Computed properties of Co2Cu5Al5 (P3m1)

The starting structure is that of Al (P6_3/mmc), with 5/12 of the Al replaced by Cu and 1/6 of the Al replaced by Co in one ordered arrangement.

How was it computed?
Structure relaxed by r2SCAN in the program VASP. Also run on that structure: LDA (VASP). Relaxed separately: PBEsol (Quantum ESPRESSO) and the machine-learned potential SevenNet-l3i5.

Computing times, on virtual CPUs of a shared Intel Xeon server
Method | k-points | One run
r2SCAN (VASP) | 13×13×1 | not given
PBEsol (Quantum ESPRESSO) | 13×13×1 | 2.8 min on 8 CPUs
LDA (VASP) | 13×13×1 | not given
mBEEF (VASP) | 13×13×1 | not given
SevenNet-l3i5 | n/a | under 1 s on 1 CPU
One run is the wall time to compute the 12-atom cell from scratch, at fixed geometry with those k-points, plus any analysis of its bands, orbitals and charges, which differs between methods.

r2SCAN tends to overstate a metal's moments. The density of states is a broadened average over interpolated bands, and can be 20% or more from the value at the Fermi level itself. The spins were started parallel, and another order may lie lower. The k-mesh alone can make changes of about 3% in the density of states, so its trend here is hardly resolved.

Where are the atoms?
The crystal is trigonal (P3m1). Its primitive cell in extended XYZ format, in Å:
12
Lattice="2.6989 0 0 -1.3495 2.3373 0 0 0 24.1855" pbc="T T T"
Al 0 0 4.054
Al 0 1.558 10.135
Al 1.349 0.779 13.886
Al 0 0 16.256
Al 1.349 0.779 22.169
Co 0 0 12.024
Co 0 1.558 18.142
Cu 0 0 0.002
Cu 0 1.558 2.014
Cu 1.349 0.779 6.095
Cu 0 0 8.103
Cu 0 0 20.142

What does the calculation predict?
Property | r2SCAN | PBEsol | SevenNet-l3i5 | LDA
Formation energy (eV/atom) | −0.088 | −0.084 | −0.109 | n/a
Bulk modulus (GPa) | n/a | n/a | 136 | n/a
Density of states within 0.4 eV of E_F (states/eV per atom) | 0.40 | 0.53 | n/a | 0.57

The force field EAM disagrees on the bulk modulus, giving 85 GPa.

What is known of its stability?
At 0 K, SevenNet-l3i5 finds no imaginary vibration at the zone centre.